Crystal record: PtCr2O4 (Imma)

The starting structure is that of Zn2SnO4 (Imma), with Zn replaced by Cr, and Sn replaced by Pt.

Method
VASP relaxed the atoms and the lattice in PBE+U, with PBE PAW potentials (O, Cr_pv, Pt), a 520 eV cutoff, Gaussian smearing of 0.05 eV, U = 3.7 eV on Cr d and 5×5×5 k-points along the computed cell's own vectors. r2SCAN was run once at that geometry, with no U, from the same starting spins. Its potential for Cr has the 3p shell in the core. The spins are collinear and spin–orbit coupling is left out, so no moment has an orbital part. An atom's moment is the part within a sphere round it, so the atoms' moments needn't add up to the cell's. In a test, such moments on V to Ni lay typically 0.2 to 0.4 μB from measured ordered moments. In a test, a search of spin orders like the one below ended with antiparallel spins for three in four known antiferromagnets, and with parallel ones for seven in eight ferromagnets.

Computing times, on virtual CPUs of a shared server
Method | k-points | Work | Runs | Total CPU time
PBE+U (VASP) | 5×5×5 | 1 cell of 14 atoms, relaxed | 7 | 80 min
r2SCAN (VASP) | 5×5×5 | 1 cell of 14 atoms, fixed geometry | 1 | 25 min
A total includes any relaxation, mostly from another method's geometry, and further runs for band edges, spin states, other properties or references, whose cells and meshes can differ.

A machine-learned potential finds that the relaxed structure, once disturbed, distorts and gains about 48 meV per atom or more. The atoms moved far, or the cell changed much in shape, as it relaxed. So its bonds may not be those of the starting structure. In a metal, r2SCAN tends to overstate moments. The PBE+U formation energy is against the pure elements, each relaxed by the same method but with no U on Cr. It includes the fitted corrections of Wang et al. (2021) that the Materials Project uses: −0.687 eV for each O and −1.999 eV for each Cr. In a test on known compounds, such values lay typically 0.05 eV per atom from measured enthalpies, and over 0.18 in one case of ten. It doesn't show whether the crystal is stable against other compounds.

Structure
The crystal is orthorhombic (Imma). Its 14-atom cell in JSON:
{"lattice_angstrom": [[-3.1229, 3.429, 3.8008], [3.1229, -3.429, 3.8008], [3.1229, 3.429, -3.8008]], "species": ["O", "O", "O", "O", "O", "O", "O", "O", "Cr", "Cr", "Cr", "Cr", "Pt", "Pt"], "fractional": [[0.8176, 0.766, 0.0515], [0.2145, 0.766, 0.4485], [0.732, 0.2694, 0.0374], [0.732, 0.6946, 0.4626], [0.268, 0.3054, 0.5374], [0.268, 0.7306, 0.9626], [0.7855, 0.234, 0.5515], [0.1824, 0.234, 0.9485], [0.413, 0.163, 0.25], [0.587, 0.837, 0.75], [0.0, 0.5, 0.0], [0.0, 0.0, 0.5], [0.5, 0.5, 0.0], [0.0, 0.5, 0.5]]}

Spin moments in μB, in the same order of atoms:
PBE+U: −0.05 −0.05 −0.06 −0.06 −0.06 −0.06 −0.05 −0.05 3.71 3.71 3.05 3.05 −0.09 −0.09
r2SCAN: −0.04 −0.04 −0.07 −0.07 −0.07 −0.07 −0.04 −0.04 3.68 3.68 3.03 3.03 −0.14 −0.14

Results
Property | Method and value
Net spin moment of the 14-atom cell | PBE+U gives 13.42 μB, r2SCAN gives 13.20 μB
Formation energy | PBE+U gives −1.540 eV/atom
Volume | PBE+U gives 11.63 Å³ per atom

In PBE+U the state given has parallel spins, and no gap or one of under 0.1 eV. Its spins started with sizes of 4 μB on Cr. The crystal was first relaxed from a start with parallel spins, and two other patterns of signs were then tried at that geometry. The first state is the one given. The nearest other had antiparallel spins that cancel, and lay 10 meV per atom of Cr above it. So small a difference leaves the true order open. The relaxation kept the symmetry of the atoms and their starting spins. Any distortions of under 0.02 Å were then averaged out.